Relaxed structures: Sc4RhCo2Hg

Biaxial strain was applied to Sc4RhCo2Hg in the (0001) plane. Positive strain is tensile. Indices refer to the conventional cell of the ordered crystal (R-3m). On the cubic axes of the simpler crystal in which Hg and Rh aren't told apart, (0001) is of the type {111}. The atoms and the rest of the lattice relaxed, so that the only stress is the imposed one.

Sc4RhCo2Hg (R-3m), spin-polarized, relaxed in PBEsol:
{"group": "R-3m", "cell": {"a": 4.531, "c": 22.456}, "sites": [["Co", "6c", 0, 0, 0.2523], ["Hg", "3b", 0, 0, 0.5], ["Rh", "3a", 0, 0, 0], ["Sc", "6c", 0, 0, 0.1182], ["Sc", "6c", 0, 0, 0.3709]]}

Sc4RhCo2Hg (R-3m), -2.4% biaxial strain in the (0001) plane, spin-polarized, relaxed in PBEsol:
{"group": "R-3m", "cell": {"a": 4.422, "c": 23.096}, "sites": [["Co", "6c", 0, 0, 0.2541], ["Hg", "3b", 0, 0, 0.5], ["Rh", "3a", 0, 0, 0], ["Sc", "6c", 0, 0, 0.1167], ["Sc", "6c", 0, 0, 0.3719]]}

Sc4RhCo2Hg (R-3m), -2.4% biaxial strain in the (0001) plane, spin-polarized, relaxed in r2SCAN (doubtful):
{"group": "R-3m", "cell": {"a": 4.523, "c": 23.171}, "sites": [["Co", "6c", 0, 0, 0.2506], ["Hg", "3b", 0, 0, 0.5], ["Rh", "3a", 0, 0, 0], ["Sc", "6c", 0, 0, 0.1179], ["Sc", "6c", 0, 0, 0.3707]]}

Sc4RhCo2Hg (R-3m), -1.2% biaxial strain in the (0001) plane, spin-polarized, relaxed in PBEsol:
{"group": "R-3m", "cell": {"a": 4.477, "c": 22.752}, "sites": [["Co", "6c", 0, 0, 0.2531], ["Hg", "3b", 0, 0, 0.5], ["Rh", "3a", 0, 0, 0], ["Sc", "6c", 0, 0, 0.1175], ["Sc", "6c", 0, 0, 0.3714]]}

Sc4RhCo2Hg (R-3m), -1.2% biaxial strain in the (0001) plane, spin-polarized, relaxed in r2SCAN (doubtful):
{"group": "R-3m", "cell": {"a": 4.579, "c": 22.934}, "sites": [["Co", "6c", 0, 0, 0.2502], ["Hg", "3b", 0, 0, 0.5], ["Rh", "3a", 0, 0, 0], ["Sc", "6c", 0, 0, 0.1181], ["Sc", "6c", 0, 0, 0.3704]]}

Sc4RhCo2Hg (R-3m), +1.2% biaxial strain in the (0001) plane, spin-polarized, relaxed in PBEsol:
{"group": "R-3m", "cell": {"a": 4.586, "c": 22.189}, "sites": [["Co", "6c", 0, 0, 0.2518], ["Hg", "3b", 0, 0, 0.5], ["Rh", "3a", 0, 0, 0], ["Sc", "6c", 0, 0, 0.1188], ["Sc", "6c", 0, 0, 0.3703]]}

Sc4RhCo2Hg (R-3m), +1.2% biaxial strain in the (0001) plane, spin-polarized, relaxed in r2SCAN (doubtful):
{"group": "R-3m", "cell": {"a": 4.69, "c": 22.513}, "sites": [["Co", "6c", 0, 0, 0.2497], ["Hg", "3b", 0, 0, 0.5], ["Rh", "3a", 0, 0, 0], ["Sc", "6c", 0, 0, 0.1183], ["Sc", "6c", 0, 0, 0.3697]]}

Sc4RhCo2Hg (R-3m), +2.4% biaxial strain in the (0001) plane, spin-polarized, relaxed in PBEsol:
{"group": "R-3m", "cell": {"a": 4.64, "c": 21.95}, "sites": [["Co", "6c", 0, 0, 0.2514], ["Hg", "3b", 0, 0, 0.5], ["Rh", "3a", 0, 0, 0], ["Sc", "6c", 0, 0, 0.1193], ["Sc", "6c", 0, 0, 0.3697]]}

Sc4RhCo2Hg (R-3m), +2.4% biaxial strain in the (0001) plane, spin-polarized, relaxed in r2SCAN (doubtful):
{"group": "R-3m", "cell": {"a": 4.746, "c": 22.333}, "sites": [["Co", "6c", 0, 0, 0.2495], ["Hg", "3b", 0, 0, 0.5], ["Rh", "3a", 0, 0, 0], ["Sc", "6c", 0, 0, 0.1184], ["Sc", "6c", 0, 0, 0.3695]]}

Sc4RhCo2Hg (R-3m), +2.4% biaxial strain in the (0001) plane, other dimensions held, spin-polarized, relaxed in PBEsol:
{"group": "R-3m", "cell": {"a": 4.64, "c": 22.456}, "sites": [["Co", "6c", 0, 0, 0.2522], ["Hg", "3b", 0, 0, 0.5], ["Rh", "3a", 0, 0, 0], ["Sc", "6c", 0, 0, 0.1183], ["Sc", "6c", 0, 0, 0.3701]]}

Sc4RhCo2Hg (R-3m), +2.4% biaxial strain in the (0001) plane, other dimensions held, spin-polarized, relaxed in r2SCAN (doubtful):
{"group": "R-3m", "cell": {"a": 4.746, "c": 22.716}, "sites": [["Co", "6c", 0, 0, 0.2498], ["Hg", "3b", 0, 0, 0.5], ["Rh", "3a", 0, 0, 0], ["Sc", "6c", 0, 0, 0.118], ["Sc", "6c", 0, 0, 0.3696]]}
